Relaxed structures: Tl2SbBi

A uniaxial stress strained Tl2SbBi along [001]. Positive strain is tensile. The atoms and the rest of the lattice relaxed, so that the only stress is the imposed one.

Tl2SbBi (P4/mmm), relaxed in PBEsol (Quantum ESPRESSO):
{"group": "P4/mmm", "cell": {"a": 4.736, "c": 5.179}, "sites": [["Bi", "1b", 0, 0, 0.5], ["Sb", "1d", 0.5, 0.5, 0.5], ["Tl", "2f", 0, 0.5, 0]]}

Tl2SbBi (P4/mmm), relaxed in LDA (CP2K):
{"group": "P4/mmm", "cell": {"a": 4.702, "c": 5.184}, "sites": [["Bi", "1b", 0, 0, 0.5], ["Sb", "1d", 0.5, 0.5, 0.5], ["Tl", "2f", 0, 0.5, 0]]}

Tl2SbBi (P4/mmm), -2% uniaxial strain along [001], relaxed in PBEsol (Quantum ESPRESSO):
{"group": "P4/mmm", "cell": {"a": 4.767, "c": 5.075}, "sites": [["Bi", "1b", 0, 0, 0.5], ["Sb", "1d", 0.5, 0.5, 0.5], ["Tl", "2f", 0, 0.5, 0]]}

Tl2SbBi (P4/mmm), -2% uniaxial strain along [001], relaxed in LDA (CP2K):
{"group": "P4/mmm", "cell": {"a": 4.734, "c": 5.081}, "sites": [["Bi", "1b", 0, 0, 0.5], ["Sb", "1d", 0.5, 0.5, 0.5], ["Tl", "2f", 0, 0.5, 0]]}

Tl2SbBi (P4/mmm), -1% uniaxial strain along [001], relaxed in PBEsol (Quantum ESPRESSO):
{"group": "P4/mmm", "cell": {"a": 4.752, "c": 5.127}, "sites": [["Bi", "1b", 0, 0, 0.5], ["Sb", "1d", 0.5, 0.5, 0.5], ["Tl", "2f", 0, 0.5, 0]]}

Tl2SbBi (P4/mmm), -1% uniaxial strain along [001], relaxed in LDA (CP2K):
{"group": "P4/mmm", "cell": {"a": 4.718, "c": 5.133}, "sites": [["Bi", "1b", 0, 0, 0.5], ["Sb", "1d", 0.5, 0.5, 0.5], ["Tl", "2f", 0, 0.5, 0]]}

Tl2SbBi (P4/mmm), +1% uniaxial strain along [001], relaxed in PBEsol (Quantum ESPRESSO):
{"group": "P4/mmm", "cell": {"a": 4.721, "c": 5.231}, "sites": [["Bi", "1b", 0, 0, 0.5], ["Sb", "1d", 0.5, 0.5, 0.5], ["Tl", "2f", 0, 0.5, 0]]}

Tl2SbBi (P4/mmm), +1% uniaxial strain along [001], relaxed in LDA (CP2K):
{"group": "P4/mmm", "cell": {"a": 4.686, "c": 5.236}, "sites": [["Bi", "1b", 0, 0, 0.5], ["Sb", "1d", 0.5, 0.5, 0.5], ["Tl", "2f", 0, 0.5, 0]]}

Tl2SbBi (P4/mmm), +2% uniaxial strain along [001], relaxed in PBEsol (Quantum ESPRESSO):
{"group": "P4/mmm", "cell": {"a": 4.705, "c": 5.282}, "sites": [["Bi", "1b", 0, 0, 0.5], ["Sb", "1d", 0.5, 0.5, 0.5], ["Tl", "2f", 0, 0.5, 0]]}

Tl2SbBi (P4/mmm), +2% uniaxial strain along [001], relaxed in LDA (CP2K):
{"group": "P4/mmm", "cell": {"a": 4.67, "c": 5.288}, "sites": [["Bi", "1b", 0, 0, 0.5], ["Sb", "1d", 0.5, 0.5, 0.5], ["Tl", "2f", 0, 0.5, 0]]}

Tl2SbBi (P4/mmm), +2% uniaxial strain along [001], other dimensions held, relaxed in PBEsol (Quantum ESPRESSO):
{"group": "P4/mmm", "cell": {"a": 4.736, "c": 5.282}, "sites": [["Bi", "1b", 0, 0, 0.5], ["Sb", "1d", 0.5, 0.5, 0.5], ["Tl", "2f", 0, 0.5, 0]]}

Tl2SbBi (P4/mmm), +2% uniaxial strain along [001], other dimensions held, relaxed in LDA (CP2K):
{"group": "P4/mmm", "cell": {"a": 4.702, "c": 5.288}, "sites": [["Bi", "1b", 0, 0, 0.5], ["Sb", "1d", 0.5, 0.5, 0.5], ["Tl", "2f", 0, 0.5, 0]]}
